Relaxed structures: Rb2Li2PbO4

In Rb2Li2PbO4, every Pb atom was replaced by Si, Ge or Sn. Each began in the structure of Rb2Li2PbO4, and the atoms and the lattice relaxed within its symmetry.

Rb2Li2PbO4 (C2/m), relaxed in optB88-vdW (SIESTA):
{"group": "C2/m", "cell": {"a": 12.575, "b": 3.494, "c": 6.529, "beta": 109.06}, "sites": [["Li", "4i", 0.1817, 0.5, 0.993], ["O", "4i", 0.0226, 0.5, 0.7824], ["O", "4i", 0.1898, 0, 0.1364], ["Pb", "2a", 0, 0, 0], ["Rb", "4i", 0.1396, 0, 0.5585]]}

Rb2Li2SiO4 (C2/m), unstable to distortion according to a learned potential, relaxed in PBEsol (our DFT code):
{"group": "C2/m", "cell": {"a": 11.495, "b": 3.094, "c": 6.214, "beta": 109.37}, "sites": [["Li", "4i", 0.1737, 0.5, 0.9779], ["O", "4i", 0.0096, 0.5, 0.8061], ["O", "4i", 0.1628, 0, 0.1157], ["Rb", "4i", 0.1403, 0, 0.558], ["Si", "2a", 0, 0, 0]]}

Rb2Li2SiO4 (C2/m), unstable to distortion according to a learned potential, relaxed in optB88-vdW (SIESTA):
{"group": "C2/m", "cell": {"a": 11.627, "b": 3.158, "c": 6.283, "beta": 109.19}, "sites": [["Li", "4i", 0.1735, 0.5, 0.9809], ["O", "4i", 0.0102, 0.5, 0.8043], ["O", "4i", 0.1634, 0, 0.1171], ["Rb", "4i", 0.1401, 0, 0.5576], ["Si", "2a", 0, 0, 0]]}

Rb2Li2GeO4 (C2/m), unstable to distortion according to a learned potential, relaxed in PBEsol (our DFT code):
{"group": "C2/m", "cell": {"a": 11.706, "b": 3.195, "c": 6.266, "beta": 109.08}, "sites": [["Ge", "2a", 0, 0, 0], ["Li", "4i", 0.1754, 0.5, 0.9836], ["O", "4i", 0.0125, 0.5, 0.7997], ["O", "4i", 0.1713, 0, 0.1222], ["Rb", "4i", 0.1399, 0, 0.5579]]}

Rb2Li2GeO4 (C2/m), unstable to distortion according to a learned potential, relaxed in optB88-vdW (SIESTA):
{"group": "C2/m", "cell": {"a": 11.909, "b": 3.267, "c": 6.34, "beta": 108.9}, "sites": [["Ge", "2a", 0, 0, 0], ["Li", "4i", 0.1749, 0.5, 0.9884], ["O", "4i", 0.014, 0.5, 0.7977], ["O", "4i", 0.1729, 0, 0.1255], ["Rb", "4i", 0.1395, 0, 0.5569]]}

Rb2Li2SnO4 (C2/m), relaxed in PBEsol (our DFT code):
{"group": "C2/m", "cell": {"a": 12.095, "b": 3.323, "c": 6.388, "beta": 109.1}, "sites": [["Li", "4i", 0.1805, 0.5, 0.9869], ["O", "4i", 0.017, 0.5, 0.7935], ["O", "4i", 0.1819, 0, 0.1279], ["Rb", "4i", 0.1403, 0, 0.5615], ["Sn", "2a", 0, 0, 0]]}

Rb2Li2SnO4 (C2/m), relaxed in optB88-vdW (SIESTA):
{"group": "C2/m", "cell": {"a": 12.313, "b": 3.387, "c": 6.46, "beta": 108.93}, "sites": [["Li", "4i", 0.1806, 0.5, 0.9902], ["O", "4i", 0.0189, 0.5, 0.7912], ["O", "4i", 0.1833, 0, 0.1315], ["Rb", "4i", 0.14, 0, 0.5589], ["Sn", "2a", 0, 0, 0]]}

Rb2Li2GeO4 (C2/m), held on the lattice of Rb2Li2PbO4, relaxed in r2SCAN (our DFT code):
{"group": "C2/m", "cell": {"a": 12.333, "b": 3.431, "c": 6.504, "beta": 109.2}, "sites": [["Ge", "2a", 0, 0, 0], ["Li", "4i", 0.1616, 0.5, 0.0039], ["O", "4i", 0.0116, 0.5, 0.8042], ["O", "4i", 0.1595, 0, 0.1137], ["Rb", "4i", 0.1368, 0, 0.5598]]}

Rb2Li2GeO4 (C2/m), held on the lattice of Rb2Li2PbO4, relaxed in PBEsol (our DFT code):
{"group": "C2/m", "cell": {"a": 12.324, "b": 3.427, "c": 6.457, "beta": 109.26}, "sites": [["Ge", "2a", 0, 0, 0], ["Li", "4i", 0.1625, 0.5, 0.004], ["O", "4i", 0.0116, 0.5, 0.8023], ["O", "4i", 0.1608, 0, 0.1161], ["Rb", "4i", 0.1359, 0, 0.5575]]}

Rb2Li2GeO4 (C2/m), held on the lattice of Rb2Li2PbO4, relaxed in optB88-vdW (SIESTA):
{"group": "C2/m", "cell": {"a": 12.576, "b": 3.493, "c": 6.531, "beta": 109.08}, "sites": [["Ge", "2a", 0, 0, 0], ["Li", "4i", 0.1634, 0.5, 0.005], ["O", "4i", 0.0132, 0.5, 0.7998], ["O", "4i", 0.1634, 0, 0.1193], ["Rb", "4i", 0.1363, 0, 0.5582]]}
